Monoclinic NaH2I from first principles

The starting structure is a calculated one from the Alexandria database (agm003633022).

How was it computed?
Quantum ESPRESSO relaxed the cell in rev-vdW-DF2, with GBRV 1.5 ultrasoft PBE pseudopotentials, cutoffs of 45 Ry for the orbitals and 360 Ry for the density, and Gaussian smearing of 0.02 eV. That geometry also served for the hybrid HSE06+D3(BJ) (VASP).

Computing times, on virtual CPUs of a shared AMD EPYC server
Method | k-points | One run
rev-vdW-DF2 (Quantum ESPRESSO) | 6×6×3 | 3.2 min on 4 CPUs
r2SCAN+D3(BJ) (VASP) | 6×6×3 | not given
SCAN+rVV10 (VASP) | 6×6×3 | not given
HSE06+D3(BJ) (VASP) | 3×3×2 | not given
DSH (VASP) | 3×3×2 | not given
HSE06+BSE (VASP) | 5×5×2 | not given
One run is the wall time to compute the 8-atom cell from scratch, at fixed geometry with those k-points, plus any analysis of its bands, orbitals and charges, which differs between methods. One run of DSH (VASP) leaves out the run for its permittivity. The time of a method with +BSE in its name includes its semilocal bands and screening, but not the run whose gap it borrows.

Spin-orbit coupling is left out of the properties listed below, though the crystal holds I. The formation energy's elemental references include the I2 molecule.

What does the calculation predict?
Band gap (eV): rev-vdW-DF2 gives 4.28, HSE06+D3(BJ) gives 5.37
Formation energy (eV/atom): rev-vdW-DF2 gives −0.737
Volume per atom (Å³): rev-vdW-DF2 gives 24.34

In rev-vdW-DF2 the gap is nearly direct; the valence edge is mainly I p; the conduction edge is mainly Na s and I s. Local-orbital LDA in the program SIESTA disagrees on the volume per atom, giving 21.00 Å³. LDA in the program GPAW disagrees on the volume per atom, giving 21.02 Å³. Excitons were added by the Bethe-Salpeter equation (HSE06+BSE, in VASP), on PBEsol bands moved rigidly to the gap of HSE06+D3(BJ). In tests, such excitons' binding energies lay up to 35% above those of published calculations. The ions are held still. In a polar crystal their screening weakens the real binding, at times severalfold if it is well under 1 eV. The equation's k-mesh and limited bands can put its refractive index 5% off, or 10% near the absorption edge. HSE06's gap is often 1 to 3 eV too narrow in a wide-gap crystal, and about 1 eV in a thin film, which puts the excitons too low by as much, and an index up to 15% too high. In HSE06+BSE, the lowest direct exciton's binding energy is 1.13 eV, the lowest bright exciton's energy is 4.26 eV and the mean refractive index at 589 nm is 1.88. The binding energy counts from the smallest direct gap, and that exciton is bright.

What is known of its stability?
At 0 K, rev-vdW-DF2 finds it unstable, with imaginary vibration at the zone centre (down to 70i cm⁻¹). The machine-learned potential PET-MAD-S 1.6+D3(BJ) relaxes the crystal into a higher symmetry, or very nearly so.

Where are the atoms?
The crystal is monoclinic (P21/m). Its primitive cell in JSON:
{"lattice_angstrom": [[4.4645, 0.0, 0.2192], [0.0, 4.5007, 0.0], [-0.7683, 0.0, 9.6533]], "species": ["H", "H", "H", "H", "Na", "Na", "I", "I"], "fractional": [[0.2293, 0.1649, 0.0743], [0.7707, 0.8351, 0.9257], [0.7707, 0.6649, 0.9257], [0.2293, 0.3351, 0.0743], [0.2397, 0.25, 0.3504], [0.7603, 0.75, 0.6496], [0.2622, 0.25, 0.6789], [0.7378, 0.75, 0.3211]]}